Trigonal Nb3Fe8Ga from first principles

The starting structure is that of Zr3Mn8Al (P3m1), with Mn replaced by Fe, Al replaced by Ga, and Zr replaced by Nb.

VASP relaxed the atoms and the lattice in PBE, with PBE PAW potentials (Fe_pv, Ga_d, Nb_pv), a 520 eV cutoff, Gaussian smearing of 0.1 eV and 7×7×4 k-points along the computed cell's own vectors. The spins are collinear and spin–orbit coupling is left out, so no moment has an orbital part. An atom's moment is the part within a sphere round it, so the atoms' moments needn't add up to the cell's. In a test, such moments on V to Ni lay typically 0.2 to 0.4 μB from measured ordered moments.

Computing times, on virtual CPUs of a shared server
Method | k-points | Work | Runs | Total CPU time
PBE (VASP) | 7×7×4 | 1 cell of 12 atoms, relaxed | 7 | 45 h
A total includes any relaxation, mostly from another method's geometry, and further runs for band edges, spin states, other properties or references, whose cells and meshes can differ.

The PBE formation energy is against the pure elements, each relaxed by the same method, and has no fitted corrections. In a test on known compounds, such values lay typically 0.05 eV per atom from measured enthalpies, and over 0.18 in one case of ten. It doesn't show whether the crystal is stable against other compounds.

The crystal is trigonal, P3m1 (No. 156), with a = 4.785 Å, c = 7.805 Å. These and the sites are of the conventional cell, and the computed one has 12 atoms.

Element | Site | Position | Spin moment in PBE (μB)
Fe | 1b | 1/3, 2/3, 0.5001 | 1.34
Fe | 1b | 1/3, 2/3, 0.0071 | 1.06
Fe | 3d | 0.5015, 0.0030, 0.7513 | 1.54
Fe | 3d | 0.1643, 0.3286, 0.2503 | 1.44
Ga | 1a | 0, 0, 0.5560 | −0.04
Nb | 1c | 2/3, 1/3, 0.4439 | −0.47
Nb | 1c | 2/3, 1/3, 0.0671 | −0.38
Nb | 1a | 0, 0, 0.9213 | −0.52

Net spin moment of the 12-atom cell: PBE gives 9.65 μB
Formation energy: PBE gives −0.144 eV/atom
Volume: PBE gives 12.90 Å³ per atom

In PBE the state given has antiparallel spins that don't cancel, and no gap or one of under 0.1 eV. Its spins started with sizes of 3 μB on Fe. The crystal was relaxed from a start with parallel spins. No other order was tried, so the true one is left open. The relaxation kept the symmetry of the atoms and their starting spins. Any distortions of under 0.02 Å were then averaged out.